Crystal record: Al2Si2SO5 (Cm)

This crystal was built from AlSiO3 (P-31m) by replacing 16.7% of the O by S in an ordered pattern.

Method
Our DFT code relaxed the cell in HSE06, with our DFT code's soft PAW datasets, plane waves to 420 eV, Gaussian smearing of 0.02 eV. A copy was also relaxed with r2SCAN (our DFT code) and the machine-learned potential SevenNet-l3i5.

Computing times, on virtual CPUs of a shared AMD EPYC server
Method | k-points | One run
HSE06 (our DFT code) | 6×6×5 | 98 s on 2 CPUs
r2SCAN (our DFT code) | 6×6×5 | 58 s on 1 CPU
Hartree-Fock (our DFT code) | 3×3×3 | 74 s on 1 CPU
SevenNet-l3i5 | n/a | under 1 s on 1 CPU
One run is the wall time to compute the 10-atom cell from scratch, at fixed geometry with those k-points, plus any analysis of its bands, orbitals and charges, which differs between methods. Semilocal runs correct the energies, forces and stresses of Hartree-Fock (our DFT code) for a coarse k-mesh, and a single run's time leaves them out.

The formation energy's elemental references include the S8 molecule.

Structure
The crystal is monoclinic (Cm). Its primitive cell in fractional coordinates:
a, b, c = 4.919, 4.848, 5.747 Å; α, β, γ = 86.72°, 96.48°, 120.49°
S 0.3919 0 0.2809
O 0.6571 0 0.8055
O 0.0165 0.3284 0.1591
O 0.9892 0.6805 0.8116
O 0.6882 0.6716 0.1591
O 0.3088 0.3195 0.8116
Al 0.3351 0.6532 0.9819
Al 0.6819 0.3468 0.9819
Si 0.9655 0 0.2992
Si 0.9658 0 0.7094

Properties
Band gap (eV): HSE06 gives 5.80, r2SCAN gives 5.01
Formation energy (eV/atom): HSE06 gives −2.413, r2SCAN gives −2.526, SevenNet-l3i5 gives −2.268
Volume per atom (Å³): HSE06 gives 11.74, r2SCAN gives 11.75, SevenNet-l3i5 gives 12.17
Bulk modulus (GPa): HSE06 gives 143, r2SCAN gives 143, SevenNet-l3i5 gives 102

In HSE06 the gap is indirect. Hartree-Fock typically makes a semiconductor's gap 5.9 eV too wide. Hartree-Fock in our DFT code disagrees on the band gap, giving 13.02 eV. The cohesive energies that follow leave out zero-point motion and spin-orbit coupling. Auxiliary-field quantum Monte Carlo (AFQMC, in our DFT code with VASP) gives a cohesive energy of 5.93 ± 0.07 eV/atom at the HSE06 geometry, while PBEsol gives 6.15, r2SCAN gives 5.88, Hartree-Fock gives 4.01 and the RPA on Hartree-Fock's orbitals gives 5.55.

Stability
At 0 K, PBEsol in our DFT code finds no imaginary vibration at the zone centre. Its HSE06 energy of mixing from AlSiO3 and AlSiS3 in the P-31m structure is +76 meV/atom.